Computed properties of Na2VF6 (P-31m)

This crystal was built from Li2VF6 (P-3m1) by replacing Li by Na, then relaxing it anew from a structure of space group P-31m.

How was it computed?
VASP relaxed the cell in PBE, with PBE PAW potentials (F, Na_pv, V_sv), a 520 eV cutoff, Gaussian smearing of 0.1 eV. That geometry also served for r2SCAN (VASP). A copy was also relaxed with the machine-learned potential PET-OMat-S.

Computing times, on virtual CPUs of a shared server
Method | k-points | One run
PBE (VASP) | 7×7×7 | 2.8 min on 2 CPUs
r2SCAN (VASP) | 7×7×7 | 6 min on 4 CPUs
PET-OMat-S | n/a | under 1 s on 1 CPU
One run is the wall time to compute the 9-atom cell from scratch, at fixed geometry with those k-points, plus any analysis of its bands, orbitals and charges, which differs between methods.

PBE often misses the gap of magnetic compounds like this one. The spins were started parallel, and another order may lie lower.

What does the calculation predict?
Property | Method and value
Formation energy (eV/atom) | PBE gives −2.865
Spin moment per atom (μB) | PBE gives 0.11, r2SCAN gives 0.11
Volume per atom (Å³) | PBE gives 13.32, PET-OMat-S gives 13.41
Bulk modulus (GPa) | PET-OMat-S gives 42

It has no band gap in PBE, and the states at the Fermi level are mainly V d. Local-orbital LDA in the program CP2K has no result, as it didn't converge within the allowed steps.

What is known of its stability?
At 0 K, PET-OMat-S finds no imaginary vibration in a supercell of 72 atoms.

Where are the atoms?
The crystal is trigonal (P-31m). Its primitive cell in JSON:
{"lattice_angstrom": [[5.4416, 0.0, 0.0], [-2.7208, 4.7126, 0.0], [0.0, 0.0, 4.6741]], "species": ["Na", "Na", "F", "F", "F", "F", "F", "F", "V"], "fractional": [[0.3333, 0.6667, 0.5], [0.6667, 0.3333, 0.5], [0.0, 0.718, 0.23], [0.282, 0.0, 0.77], [0.718, 0.718, 0.77], [0.282, 0.282, 0.23], [0.718, 0.0, 0.23], [0.0, 0.282, 0.77], [0.0, 0.0, 0.0]]}